Rh2Pd3 (I4/mmm)

This crystal was built from Rh2Ni3 (I4/mmm) by replacing Ni by Pd.

Method
We optimised the atoms and lattice with plane-wave r2SCAN, keeping the symmetry. For comparison we relaxed it with the hybrid HSE06, PBEsol and the machine-learned potential PET-OMat-S.

Computing times, on virtual CPUs of a shared AMD EPYC server
Method | k-points | One run
r2SCAN | 14×14×14 | 72 s on 1 CPU
PBEsol | 14×14×14 | 49 s on 1 CPU
r2SCAN+rVV10 | 14×14×14 | 53 s on 1 CPU
HSE06 | 11×11×11 | 36 s on 12 CPUs
PET-OMat-S | n/a | under 1 s on 1 CPU
PBEsol+DMFT (w2dynamics) | 12×12×12 | not given
One run is the wall time to compute the 5-atom cell from scratch, at fixed geometry with those k-points, plus any analysis of its bands, orbitals and charges, which differs between methods. DMFT's k-points and times are for primitive cells, which can have fewer atoms, and one run covers its bands and all the iterations of its loop.

HSE06 tends to make a metal's bands too wide and its moments too large, so a GGA is often nearer to measurement. The density of states is a broadened average over interpolated bands, and can be 20% or more from the value at the Fermi level itself. A review of the runs doubts the density of states from r2SCAN, r2SCAN+rVV10 and HSE06, as a missing or small moment may come from starting with too little spin, or none.

Properties
Property | r2SCAN | HSE06 | PBEsol | PET-OMat-S
Formation energy (eV/atom) | 0.098 | 0.108 | 0.090 | 0.074
Volume per atom (Å³) | 14.43 | 14.32 | 14.13 | 14.78
Bulk modulus (GPa) | n/a | n/a | 237 | 187
Density of states at E_F (states/eV per atom) | 1.76 | 1.12 | 1.83 | n/a
Shear modulus (GPa) | n/a | n/a | 94 | 72
Debye temperature from elasticity (K) | n/a | n/a | 381 | 336
Highest phonon at Γ (cm⁻¹) | 222 | n/a | 229 | 214

It has no band gap in r2SCAN, and the states at the Fermi level are mainly Rh d and Pd d. It has none in HSE06 either. Dynamical mean-field theory (PBEsol+DMFT in w2dynamics; U = 5.1 eV and J = 0.7 eV on Pd d; U = 4.5 eV and J = 0.67 eV on Rh d) describes the paramagnet at 600 K. Such results depend on U and J. The paramagnet is a Fermi liquid. It has a mass enhancement of 1.3 and no large unscreened d moment.

Stability
At 0 K, r2SCAN finds no imaginary vibration at the zone centre. In r2SCAN it is unstable against its elements.

Structure
The crystal is tetragonal (I4/mmm). Its primitive cell in fractional coordinates:
a, b, c = 2.741, 2.741, 9.796 Å; α, β, γ = 98.04°, 81.96°, 90°
Pd 0 0 0
Pd 0.1979 0.8021 0.6043
Pd 0.8021 0.1979 0.3957
Rh 0.4016 0.5984 0.1968
Rh 0.5984 0.4016 0.8032